Sc2HfZrCo4In2 (Amm2)

Sc2HfZrCo4In2 was derived from ScZrCo2In (Cmmm; itself made from Zr2Ni2In by substitution) by replacing 50% of the Zr by Hf in an ordered pattern.

Method
We optimised the atoms and lattice with plane-wave LDA in VASP, keeping the symmetry. For comparison we relaxed it with the machine-learned potential MACE-MPA-0.

Computing times, on virtual CPUs of a shared server
Method | k-points | One run
LDA (VASP) | 5×5×9 | 3.5 min on 2 CPUs
r2SCAN+rVV10 (VASP) | 5×5×9 | 9.8 min on 6 CPUs
MACE-MPA-0 | n/a | under 1 s on 1 CPU
One run is the wall time to compute the 10-atom cell from scratch, at fixed geometry with those k-points, plus any analysis of its bands, orbitals and charges, which differs between methods.

The density of states is a broadened average over interpolated bands, and can be 20% or more from the value at the Fermi level itself. The properties listed below are for a state with no moment on Co. The k-mesh alone can make changes of about 3% in the density of states, so its trend here is hardly resolved.

Properties
Property | LDA | MACE-MPA-0
Formation energy (eV/atom) | −0.417 | −0.339
Volume per atom (Å³) | 15.73 | 16.92
Bulk modulus (GPa) | n/a | 101
Density of states within 0.4 eV of E_F (states/eV per atom) | 0.98 | n/a

It has no band gap in LDA.

Stability
At 0 K, MACE-MPA-0 finds a vibration that is very soft or unstable.

Structure
data_Sc2HfZrCo4In2
_symmetry_space_group_name_H-M 'Amm2'
_symmetry_Int_Tables_number 38
_cell_length_a 3.269
_cell_length_b 9.962
_cell_length_c 9.658
_cell_angle_alpha 90
_cell_angle_beta 90
_cell_angle_gamma 90
loop_
_atom_site_label
_atom_site_fract_x
_atom_site_fract_y
_atom_site_fract_z
Sc1 0.5 0.3278 0.4999
Co1 0 0 0.8791
Co2 0 0.1238 0.4983
Co3 0 0 0.1244
Hf1 0.5 0 0.329
Zr1 0.5 0 0.6721
In1 0 0.2498 0.2496